Relaxed structures: LaYO3

Films of LaYO3 with (010) faces were cut to different thicknesses. Each has the bulk's composition, and bare surfaces. Indices refer to the conventional cell of the ordered crystal (P21/m). The in-plane lattice was held at the bulk's, and all atoms relaxed.

The (010) surface of LaYO3 (P21/m), 3.8 Å film, relaxed in PBEsol (VASP):
10
Lattice="6.6182 -0.0001 0 -0.068 5.8574 0 0 0 14.8783" pbc="T T F"
O 6.166 3.565 6.233
La 3.929 4.304 6.503
O 3.938 2.013 6.652
Y 6.105 1.476 6.927
O 1.397 0.31 6.95
O 5.153 5.548 7.928
Y 0.445 4.381 7.952
O 2.612 3.844 8.226
La 2.621 1.554 8.375
O 0.384 2.292 8.645

The (010) surface of LaYO3 (P21/m), 5.6 Å film, relaxed in PBEsol (VASP):
15
Lattice="6.6182 -0.0001 0 -0.068 5.8574 0 0 0 16.7567" pbc="T T F"
O 3.957 1.899 6.298
La 3.814 4.097 6.337
O 5.921 3.769 6.494
Y 6.158 1.513 6.735
O 1.307 0.153 6.856
O 5.279 0.275 8.378
La 2.753 1.259 8.378
O 0.602 2.349 8.378
O 2.908 3.858 8.378
Y 0.432 4.545 8.378
O 1.307 0.153 9.901
Y 6.158 1.513 10.022
O 5.921 3.769 10.263
La 3.814 4.097 10.419
O 3.957 1.899 10.459

The (010) surface of LaYO3 (P21/m), 7.5 Å film, relaxed in PBEsol (VASP):
20
Lattice="6.6182 -0.0001 0 -0.068 5.8574 0 0 0 18.635" pbc="T T F"
O 5.981 3.426 6.29
La 3.796 4.092 6.434
O 3.81 1.851 6.499
O 1.227 0.042 6.846
Y 5.986 1.272 6.759
O 4.923 5.473 8.018
Y 0.346 4.224 8.057
O 2.568 3.743 8.302
La 2.557 1.316 8.363
O 0.301 1.987 8.49
O 6.25 3.871 10.145
O 3.983 2.114 10.333
La 3.994 4.541 10.272
O 1.627 0.384 10.617
Y 6.205 1.633 10.578
O 5.323 5.816 11.789
Y 0.564 4.585 11.876
O 2.74 4.007 12.136
La 2.754 1.765 12.201
O 0.569 2.431 12.345
